Crystal record: Pt2AuZn3 (P4/mmm)

The starting structure is a calculated one from the Alexandria database (agm003436088).

Method
Structure relaxed by PBEsol in our DFT code. Relaxed separately: the hybrid HSE06 (our DFT code).

Computing times, on virtual CPUs of a shared AMD EPYC server
Method | k-points | One run
PBEsol (our DFT code) | 12×12×3 | 22 s on 1 CPU
MS0 (VASP) | 12×12×3 | not given
rSCAN (GPAW) | 12×12×3 | not given
HSE06 (our DFT code) | 10×10×3 | 33 s on 4 CPUs
One run is the wall time to compute the 6-atom cell from scratch, at fixed geometry with those k-points, plus any analysis of its bands, orbitals and charges, which differs between methods.

The plasma energy is the unscreened one, from the bands' slopes on the Fermi surface, which was sampled on a fine grid of its own, and not on the k-mesh. It is not the plasmon's energy, which is shifted by transitions between bands. Among metals that have been measured, Drude fits to optical data mostly come within 10% of such values for simple and noble metals. They are up to about 40% lower for transition metals and their compounds, and lower still for strongly correlated ones. The mean over directions is a root mean square. Spin-orbit coupling can matter with Au and Pt: in tests on metals with 5d elements, it lowered the plasma energy by 5% typically and 17% at most. The resistivity is only the part that phonons cause in a perfect, ordered crystal, by the Boltzmann equation with harmonic phonons and no thermal expansion. In tests, half of 74 compounds measured 1.1 to 2 times r2SCAN's value, or 1.2 to 2.1 times PBEsol's, in part from their defects. A quarter measured more, carbides often several times as much, and a few about a third less than was computed. Spin-orbit coupling is left out, and can matter with Au or Pt: in tests with Ta, W, Re, Ir and Pt, leaving it out put the resistivity 4 to 36% low. The mean over directions is the inverse of the mean conductivity, and is near a polycrystal's value. HSE06 tends to make a metal's bands too wide and its moments too large, so a GGA is often nearer to measurement.

Structure
The crystal is tetragonal (P4/mmm). Its primitive cell in extended XYZ format, in Å:
6
Lattice="2.8394 0 0 0 2.8394 0 0 0 10.7458" pbc="T T T"
Zn 1.42 1.42 5.373
Zn 1.42 1.42 1.924
Zn 1.42 1.42 8.822
Pt 0 0 3.63
Pt 0 0 7.115
Au 0 0 0

Properties
Formation energy (eV/atom): PBEsol gives −0.450, HSE06 gives −0.563
Volume per atom (Å³): PBEsol gives 14.44, HSE06 gives 14.86
Resistivity from phonons at 300 K (mean over directions), in μΩ cm: PBEsol gives 6.55
Drude plasma energy (mean over directions), in eV: PBEsol gives 6.89

It has no band gap in PBEsol. It has none in HSE06 either.

Stability
At 0 K, PBEsol finds no imaginary vibration in a supercell of 300 atoms.